Relaxed structures: Au3In2Bi2

Films of Au3In2Bi2 with (110) faces were cut to different thicknesses. Each has the bulk's composition, and bare surfaces. Indices refer to the conventional cell of the ordered crystal (C2/m). The in-plane lattice was held at the bulk's, and all atoms relaxed.

Au3In2Bi2 (C2/m), relaxed in PBEsol:
{"group": "C2/m", "cell": {"a": 13.961, "b": 4.243, "c": 5.734, "beta": 90.3}, "sites": [["Au", "2a", 0, 0, 0], ["Au", "4i", 0.242, 0, 0.8417], ["Bi", "4i", 0.1432, 0, 0.357], ["In", "4i", 0.0969, 0.5, 0.7891]]}

The (110) surface of Au3In2Bi2 (C2/m), 4.1 Å film, relaxed in PBEsol:
7
Lattice="5.7342 -0.0001 0 -0.0363 7.2958 0 0 0 16.2711" pbc="T T F"
In 5.122 5.172 6.11
Bi 1.754 3.329 7.428
Au 1.307 6.227 7.944
Au 0 1.232 8.136
Au 4.39 3.533 8.327
Bi 3.943 6.431 8.843
In 0.576 4.588 10.161

The (110) surface of Au3In2Bi2 (C2/m), 4.1 Å film, relaxed in r2SCAN:
7
Lattice="5.7928 -0.1136 0 -0.1812 7.5963 0 0 0 16.2711" pbc="T T F"
In 5.163 5.284 6.088
Bi 1.664 3.528 7.488
Au 1.184 6.543 8.031
Au -0.024 1.283 8.136
Au 4.379 3.506 8.24
Bi 3.898 6.52 8.783
In 0.399 4.764 10.183

The (110) surface of Au3In2Bi2 (C2/m), 8.1 Å film, relaxed in PBEsol:
14
Lattice="5.7342 -0.0001 0 -0.0363 7.2958 0 0 0 20.3304" pbc="T T F"
In 0.745 6.589 6.901
Bi 1.918 3.695 7.104
Au 4.657 4.368 7.674
Au 5.651 1.759 7.907
Bi 3.609 6.931 8.308
Au 1.112 4.938 9.497
In 1.124 0.539 10.143
In 4.611 3.158 10.188
Au 4.586 6.054 10.833
Bi 2.089 4.061 12.023
Au 0.083 1.937 12.423
Au 1.041 6.624 12.657
Bi 3.817 0.001 13.227
In 4.953 4.404 13.429

The (110) surface of Au3In2Bi2 (C2/m), 12.2 Å film, relaxed in PBEsol:
21
Lattice="5.7342 -0.0001 0 -0.0363 7.2958 0 0 0 24.3896" pbc="T T F"
Bi 1.888 3.642 7.106
In 0.808 6.55 7.19
Au 4.707 4.402 7.619
Au 5.585 1.728 7.937
Bi 3.646 7.007 8.42
Au 1.342 3.37 9.845
In 4.051 3.117 10.044
Au 5.532 5.682 10.16
In 1.381 0.663 10.463
Bi 4.085 0.02 12.074
Au 0 2.464 12.195
Bi 1.649 4.909 12.315
In 4.353 4.266 13.927
Au 0.166 6.542 14.229
In 1.683 1.811 14.345
Au 4.392 1.559 14.544
Bi 2.051 5.218 15.97
Au 0.149 3.2 16.453
Au 1.027 0.527 16.77
In 4.89 5.674 17.199
Bi 3.846 1.287 17.284

The (110) surface of Au3In2Bi2 (C2/m), 12.2 Å film, relaxed in r2SCAN:
21
Lattice="5.7928 -0.1136 0 -0.1812 7.5963 0 0 0 24.3896" pbc="T T F"
In 0.853 7.006 6.905
Bi 1.855 3.704 7.159
Au 5.013 4.653 7.542
Au 5.657 1.675 7.953
Bi 3.706 7.122 8.402
In 4.192 3.267 9.917
Au 1.45 3.52 9.932
Au 5.62 5.831 10.226
In 1.404 0.759 10.369
Bi 4.144 -0.029 11.999
Au -0.049 2.566 12.195
Bi 1.551 5.047 12.391
In 4.291 4.259 14.02
Au -0.106 6.783 14.164
Au 4.246 1.497 14.458
In 1.503 1.75 14.473
Bi 1.808 5.492 15.987
Au 0.038 3.342 16.436
Au 0.682 0.364 16.848
Bi 3.84 1.313 17.231
In 4.661 5.608 17.485
